Crystal record: V2MnCoBi2 (R3m)

V2MnCoBi2 was modelled from V2MnCoSb2 (R3m; itself made from TaRuSb by substitution) by replacing Sb by Bi.

Our DFT code relaxed the cell in PBE, with our DFT code's soft PAW datasets, plane waves to 420 eV, Gaussian smearing of 0.02 eV. A copy was also relaxed with PBE+U (VASP; U = 3.25 eV on V d, U = 4.5 eV on Mn d, U = 3.32 eV on Co d), the machine-learned potential MACE-MPA-0 and r2SCAN (our DFT code).

Computing times, on virtual CPUs of a shared Intel Xeon (Granite Rapids) server
Method | k-points | One run
PBE (our DFT code) | 7×7×7 | 84 s on 1 CPU
PBE+U (VASP) | 7×7×7 | not given
r2SCAN (our DFT code) | 7×7×7 | 94 s on 1 CPU
MACE-MPA-0 | n/a | under 1 s on 1 CPU
One run is the wall time to compute the 6-atom cell from scratch, at fixed geometry with those k-points, plus any analysis of its bands, orbitals and charges, which differs between methods.

The properties listed below are for a state with no moment on Co or Mn. Spin-orbit coupling is left out of the properties listed below, though the crystal holds Bi. The formation energy's elemental references include antiferromagnetic fcc Mn.

Trigonal, R3m (No. 160, hexagonal axes), with a = 4.268 Å, c = 20.175 Å
V 3a (0, 0, 0.0038), 3a (0, 0, 0.4981)
Mn 3a (0, 0, 0.1207)
Co 3a (0, 0, 0.6248)
Bi 3a (0, 0, 0.7520), 3a (0, 0, 0.2505)

Property | Method and value
Band gap (eV) | PBE gives 0.27, PBE+U gives 0.50, r2SCAN gives 0.46
Formation energy (eV/atom) | PBE gives 0.222, MACE-MPA-0 gives 0.316
Volume per atom (Å³) | PBE gives 17.68, PBE+U gives 17.78, MACE-MPA-0 gives 17.84, r2SCAN gives 17.27
Bulk modulus (GPa) | PBE gives 132, r2SCAN gives 146
Harmonic-mean electron mass (m_e) | PBE+U gives 1.293
Harmonic-mean hole mass (m_e) | PBE+U gives 1.02
Shear modulus (GPa) | PBE gives 30, r2SCAN gives 37

The PBE gap is so narrow that the bands may be crossed or inverted.

At 0 K, PBE finds no imaginary vibration at the zone centre, though MACE-MPA-0 finds it unstable against strain. In PBE it is unstable against its elements.